ZrPt2Ni (I4/mmm)

This crystal was built from HfPt2Ni (I4/mmm) by replacing Hf by Zr.

How was it computed?
The geometry is from PBEsol (our DFT code, 420 eV cutoff) under symmetry constraints. Values from the hybrid HSE06 (our DFT code), the machine-learned potential PET-OMat-S and the hybrid HISS (our DFT code) follow a separate relaxation.

Computing times, on virtual CPUs of a shared AMD EPYC server
Method | k-points | One run
PBEsol (our DFT code) | 13×13×13 | 45 s on 1 CPU
r2SCAN (our DFT code) | 13×13×13 | 33 s on 1 CPU
HSE06 (our DFT code) | 11×11×11 | 44 s on 8 CPUs
HISS (our DFT code) | 11×11×11 | 39 s on 8 CPUs
RPA@r2SCAN (VASP) | n/a | not given
PET-OMat-S | n/a | under 1 s on 1 CPU
PBEsol+DMFT (w2dynamics) | 16×16×16 | not given
One run is the wall time to compute the 4-atom cell from scratch, at fixed geometry with those k-points, plus any analysis of its bands, orbitals and charges, which differs between methods. The RPA's time for a cell covers about twenty starts of its program, on the primitive cell and several k-meshes, which count as one run. DMFT's k-points and times are for primitive cells, which can have fewer atoms, and one run covers its bands and all the iterations of its loop.

The properties listed below are for a state with no moment on Ni. The Fermi velocity is from interpolated bands, which at times puts it 10 to 20% too low. HSE06 tends to make a metal's bands too wide and its moments too large, so a GGA is often nearer to measurement. HISS tends to make a metal's bands too wide and its moments too large, so a GGA is often nearer to measurement. HISS is a doubly range-separated hybrid on PBE, with exact exchange only at middle range. The density of states is a broadened average over interpolated bands, and can be 20% or more from the value at the Fermi level itself.

Where are the atoms?
data_ZrPt2Ni
_symmetry_space_group_name_H-M 'I4/mmm'
_symmetry_Int_Tables_number 139
_cell_length_a 3.898
_cell_length_b 3.898
_cell_length_c 7.928
_cell_angle_alpha 90
_cell_angle_beta 90
_cell_angle_gamma 90
loop_
_atom_site_label
_atom_site_fract_x
_atom_site_fract_y
_atom_site_fract_z
Ni1 0 0 0.5
Zr1 0 0 0
Pt1 0 0.5 0.25

What is known of its stability?
At 0 K, PBEsol finds no imaginary vibration at the zone centre. The RPA's numerical error is about 5 meV per atom in a crystal with a clear gap and 15 in one without, or at times three times that, so it doesn't resolve smaller differences. Its formation energies count from magnetic elements whose own energies can be 0.1 to 0.2 eV per atom off. In RPA@r2SCAN (VASP), at the PBEsol geometry and so with some strain energy, this crystal's formation energy from the elements is −0.869 eV/atom.

What does the calculation predict?
Property | PBEsol | HSE06 | PET-OMat-S | HISS
Formation energy (eV/atom) | −0.848 | −0.954 | −0.844 | n/a
Volume per atom (Å³) | 15.06 | 15.22 | 15.64 | 15.10
Bulk modulus (GPa) | 228 | 222 | 208 | 231
Density of states at E_F (states/eV per atom) | 0.53 | 0.31 | n/a | 0.28
Shear modulus (GPa) | 95 | 95 | 80 | 100
Debye temperature from elasticity (K) | 341 | 341 | 315 | 349
Highest phonon at Γ (cm⁻¹) | 204 | 197 | 193 | 203
Mean Fermi velocity (10⁵ m/s) | 3.6 | 5.9 | n/a | 6.5

It has no band gap in PBEsol, and the states at the Fermi level are mainly Ni d and Pt d. It has none in HSE06 or HISS either. Dynamical mean-field theory (PBEsol+DMFT in w2dynamics; U = 8.5 eV and J = 0.93 eV on Ni d) describes the paramagnet at 600 K. Such results depend on U and J. The paramagnet is a Fermi liquid. It has a mass enhancement of 1.3 and no large unscreened d moment.